Orthorhombic SrMg2Hg6 from first principles

This crystal was built from SrMg2Zn6 (Immm) by replacing Zn by Hg.

Method
We optimised the atoms and lattice with plane-wave r2SCAN, keeping the symmetry. For comparison we relaxed it with PBEsol and the machine-learned potential MACE-MPA-0.

Computing times, on virtual CPUs of a shared AMD EPYC server
Method | k-points | One run
r2SCAN | 8×8×8 | 72 s on 2 CPUs
PBEsol | 8×8×8 | 83 s on 1 CPU
r2SCAN+SOC | 8×8×8 | 87 s on 6 CPUs
HSE03 | 8×8×8 | 51 s on 16 CPUs
HSE06 | 8×8×8 | 52 s on 16 CPUs
MACE-MPA-0 | n/a | under 1 s on 1 CPU
One run is the wall time to compute the 9-atom cell from scratch, at fixed geometry with those k-points, plus any analysis of its bands, orbitals and charges, which differs between methods.

The cell's proportions changed by 29% as it relaxed. A machine-learned potential finds that this structure, once disturbed, distorts and gains at least 11 meV per atom. The density of states is a broadened average over interpolated bands, and can be 20% or more from the value at the Fermi level itself.

Structure
The crystal is orthorhombic, Immm (No. 71), with a = 3.873 Å, b = 8.317 Å, c = 13.932 Å. Its sites are Mg 4j (0, 1/2, 0.1330); Hg 4h (0, 0.171, 1/2), 8l (0, 0.324, 0.3169); Sr 2a (0, 0, 0).

Properties
Property | r2SCAN | PBEsol | MACE-MPA-0
Formation energy (eV/atom) | −0.268 | −0.319 | −0.226
Volume per atom (Å³) | 24.93 | 23.83 | 25.54
Density of states at E_F (states/eV per atom) | 0.34 | 0.38 | n/a

It has no band gap in r2SCAN. It has none in HSE03 or HSE06 either.

Stability
At 0 K, MACE-MPA-0 finds a vibration that is very soft or unstable.